Relaxed structures: Mg2RhBiO6

One point defect at a time was put into Mg2RhBiO6: Bi-on-Mg antisite (site 2 of 2); Bi interstitial. The perfect cell has 40 atoms. Its lattice was held, and the atoms relaxed.

Mg2RhBiO6 (R3), relaxed in r2SCAN:
{"group": "R3", "cell": {"a": 5.264, "c": 14.082}, "sites": [["Bi", "3a", 0, 0, 0.9983], ["Mg", "3a", 0, 0, 0.2836], ["Mg", "3a", 0, 0, 0.7913], ["O", "9b", 0.0174, 0.2987, 0.3939], ["O", "9b", 0.0292, 0.6752, 0.5573], ["Rh", "3a", 0, 0, 0.4884]]}

Mg2RhBiO6 (R3), relaxed in PBEsol:
{"group": "R3", "cell": {"a": 5.276, "c": 14.097}, "sites": [["Bi", "3a", 0, 0, 0.9991], ["Mg", "3a", 0, 0, 0.2077], ["Mg", "3a", 0, 0, 0.7172], ["O", "9b", 0.0132, 0.6941, 0.1107], ["O", "9b", 0.0609, 0.3699, 0.2722], ["Rh", "3a", 0, 0, 0.512]]}

Mg2RhBiO6 (R3), relaxed in r2SCAN+D3(BJ):
{"group": "R3", "cell": {"a": 5.246, "c": 14.024}, "sites": [["Bi", "3a", 0, 0, 0.9984], ["Mg", "3a", 0, 0, 0.2836], ["Mg", "3a", 0, 0, 0.7914], ["O", "9b", 0.018, 0.2995, 0.3938], ["O", "9b", 0.0288, 0.6744, 0.5573], ["Rh", "3a", 0, 0, 0.4884]]}

A neutral Bi-on-Mg antisite (site 2 of 2) in Mg2RhBiO6 (R3), 40-atom cell, relaxed in r2SCAN:
{"group": "R3", "cell": {"a": 10.527, "c": 14.082}, "sites": [["Bi", "3a", 0, 0, 0.0015], ["Bi", "3a", 0, 0, 0.7346], ["Bi", "9b", 0.0145, 0.5076, 0.9964], ["Mg", "3a", 0, 0, 0.2061], ["Mg", "9b", 0.0016, 0.501, 0.7175], ["Mg", "9b", 0.0047, 0.5039, 0.2074], ["O", "9b", 0.0027, 0.1554, 0.1132], ["O", "9b", 0.0063, 0.8578, 0.6058], ["O", "9b", 0.0118, 0.1715, 0.4435], ["O", "9b", 0.0138, 0.6749, 0.4418], ["O", "9b", 0.0138, 0.3627, 0.6065], ["O", "9b", 0.017, 0.8235, 0.9345], ["O", "9b", 0.1365, 0.4587, 0.4411], ["O", "9b", 0.1827, 0.145, 0.2746], ["Rh", "3a", 0, 0, 0.5119], ["Rh", "9b", 0.1659, 0.3386, 0.8462]]}

A neutral Bi-on-Mg antisite (site 2 of 2) in Mg2RhBiO6 (R3), 40-atom cell, relaxed in PBEsol:
{"group": "R3", "cell": {"a": 10.551, "c": 14.097}, "sites": [["Bi", "3a", 0, 0, 0.0001], ["Bi", "3a", 0, 0, 0.7324], ["Bi", "9b", 0.0149, 0.5074, 0.9942], ["Mg", "3a", 0, 0, 0.2055], ["Mg", "9b", 0.0023, 0.5017, 0.7184], ["Mg", "9b", 0.0038, 0.5037, 0.2067], ["O", "9b", 0.0009, 0.1561, 0.1145], ["O", "9b", 0.0082, 0.8612, 0.604], ["O", "9b", 0.0119, 0.1708, 0.444], ["O", "9b", 0.0132, 0.6717, 0.4432], ["O", "9b", 0.0159, 0.3167, 0.9397], ["O", "9b", 0.0178, 0.821, 0.9347], ["O", "9b", 0.1362, 0.462, 0.4421], ["O", "9b", 0.1835, 0.1424, 0.2748], ["Rh", "3a", 0, 0, 0.5113], ["Rh", "9b", 0.1659, 0.3382, 0.847]]}

A neutral Bi interstitial in Mg2RhBiO6 (R3), 40-atom cell, relaxed in r2SCAN:
{"group": "R3", "cell": {"a": 10.527, "c": 14.082}, "sites": [["Bi", "3a", 0, 0, 0.1476], ["Bi", "3a", 0, 0, 0.9142], ["Bi", "9b", 0.1714, 0.8219, 0.3241], ["Mg", "3a", 0, 0, 0.3464], ["Mg", "3a", 0, 0, 0.7082], ["Mg", "9b", 0.0039, 0.5012, 0.7081], ["Mg", "9b", 0.0064, 0.497, 0.1995], ["O", "9b", 0.0026, 0.1605, 0.4302], ["O", "9b", 0.0077, 0.3659, 0.5962], ["O", "9b", 0.0089, 0.6566, 0.1086], ["O", "9b", 0.0125, 0.8003, 0.9381], ["O", "9b", 0.0419, 0.884, 0.6101], ["O", "9b", 0.1565, 0.0039, 0.7906], ["O", "9b", 0.16, 0.1478, 0.2535], ["O", "9b", 0.1687, 0.479, 0.753], ["Rh", "3a", 0, 0, 0.5188], ["Rh", "9b", 0.0009, 0.5086, 0.5087]]}

A neutral Bi interstitial in Mg2RhBiO6 (R3), 40-atom cell, relaxed in PBEsol:
{"group": "R3", "cell": {"a": 10.551, "c": 14.097}, "sites": [["Bi", "3a", 0, 0, 0.141], ["Bi", "3a", 0, 0, 0.9154], ["Bi", "9b", 0.1696, 0.8215, 0.3237], ["Mg", "3a", 0, 0, 0.3428], ["Mg", "3a", 0, 0, 0.7084], ["Mg", "9b", 0.0027, 0.5006, 0.7094], ["Mg", "9b", 0.0055, 0.4968, 0.2001], ["O", "9b", 0.0034, 0.1585, 0.43], ["O", "9b", 0.0062, 0.6559, 0.1096], ["O", "9b", 0.0066, 0.3659, 0.5959], ["O", "9b", 0.0131, 0.7996, 0.9394], ["O", "9b", 0.0401, 0.8836, 0.6088], ["O", "9b", 0.1551, 0.0021, 0.7919], ["O", "9b", 0.1617, 0.1489, 0.2521], ["O", "9b", 0.1619, 0.4682, 0.7534], ["Rh", "3a", 0, 0, 0.5177], ["Rh", "9b", 0.0015, 0.5085, 0.5097]]}

A neutral Bi interstitial in Mg2RhBiO6 (R3), 40-atom cell, relaxed in r2SCAN+D3(BJ):
{"group": "R3", "cell": {"a": 10.492, "c": 14.024}, "sites": [["Bi", "3a", 0, 0, 0.1426], ["Bi", "3a", 0, 0, 0.9102], ["Bi", "9b", 0.1717, 0.8215, 0.3192], ["Mg", "3a", 0, 0, 0.3418], ["Mg", "3a", 0, 0, 0.704], ["Mg", "9b", 0.0035, 0.501, 0.7034], ["Mg", "9b", 0.0065, 0.4967, 0.1947], ["O", "9b", 0.0026, 0.1607, 0.4258], ["O", "9b", 0.0076, 0.366, 0.5916], ["O", "9b", 0.0096, 0.6568, 0.1041], ["O", "9b", 0.0121, 0.7999, 0.9339], ["O", "9b", 0.0435, 0.885, 0.6063], ["O", "9b", 0.1566, 0.0042, 0.7861], ["O", "9b", 0.1599, 0.1479, 0.2489], ["O", "9b", 0.1685, 0.4785, 0.7478], ["Rh", "3a", 0, 0, 0.5145], ["Rh", "9b", 0.001, 0.509, 0.504]]}
